Crystal record: Ca2ZrPbO6 (P21/c)

This crystal was built from Sr2ZrSnO6 (P21/c) by replacing Sn by Pb, then replacing Sr by Ca.

r2SCAN: meta-GGA DFT (VASP), gave the structure
HSE06: hybrid DFT (VASP), at the r2SCAN geometry
PBEsol: plane-wave DFT (GPAW), relaxed for itself
SevenNet-0: machine-learned potential, relaxed for itself

Computing times, on virtual CPUs of a shared Intel Xeon server
Method | k-points | One run
r2SCAN (VASP) | 4×4×3 | not given
PBEsol (GPAW) | 4×4×3 | 4.6 min on 8 CPUs
r2SCAN+rVV10 (VASP) | 4×4×3 | not given
HSE06 (VASP) | 3×2×2 | not given
SevenNet-0 | n/a | under 1 s on 1 CPU
One run is the wall time to compute the 20-atom cell from scratch, at fixed geometry with those k-points, plus any analysis of its bands, orbitals and charges, which differs between methods.

Spin-orbit coupling is left out of the properties listed below, though the crystal holds Pb. Optical values are for the mean permittivity over polarisations, from direct transitions, broadened by 0.1 eV or more, and lack excitons, local fields and phonons. They have a k-mesh of their own (6×6×4), which can leave them a few per cent off. For HSE06 they come from the transitions of r2SCAN, all moved by the difference between the direct gaps, which can jump by a few tenths of an eV where that gap changes its k-point or its bands. The onset of absorption is not the band gap. In tests on known crystals, it was typically 23% too low in PBEsol and 8% too low in r2SCAN, but 9% too high with the hybrid HSE06. In tests on transparent crystals, the index at 589 nm was typically 11% too high in PBEsol and 6% too high in r2SCAN, and 3 or 4% off with the hybrid HSE06. In tests on known crystals, the index and extinction at 193 nm were typically 0.1 off, and at times 0.6. A method whose gap is too narrow can find absorption in a crystal that is really transparent at that wavelength.

Property | r2SCAN | HSE06 | PBEsol | SevenNet-0
Band gap (eV) | 2.83 | 3.79 | 2.47 | n/a
Formation energy (eV/atom) | −2.809 | n/a | −2.613 | −2.522
Volume per atom (Å³) | 13.32 | n/a | 13.10 | 13.74
Onset of strong absorption (10 per μm), in eV | 3.44 | 4.42 | 3.08 | n/a
Reflectance at 589 nm (%) | 14.8 | 12.5 | 17.2 | n/a
Refractive index at 589 nm | 2.25 | 2.09 | 2.41 | n/a
Extinction coefficient at 193 nm | 1.24 | 0.17 | 1.13 | n/a
Bulk modulus (GPa) | n/a | n/a | n/a | 125

In r2SCAN the gap is indirect; the valence edge is mainly O p; the conduction edge is mainly Pb s, O p and Zr d.

At 0 K, SevenNet-0 finds no imaginary vibration in a supercell of 80 atoms.

Monoclinic, P21/c (No. 14), with a = 5.625 Å, b = 5.848 Å, c = 9.844 Å, β = 124.6°
O 4e (0.130, 0.951, 0.245), 4e (0.253, 0.296, 0.064), 4e (0.359, 0.808, 0.058)
Ca 4e (0.732, 0.056, 0.248)
Zr 2a (0, 0, 0)
Pb 2d (1/2, 0, 1/2)

Ca has 8 O at 2.33 to 2.94 Å; Zr has 6 O at 2.09 to 2.10 Å; Pb has 6 O at 2.17 to 2.19 Å.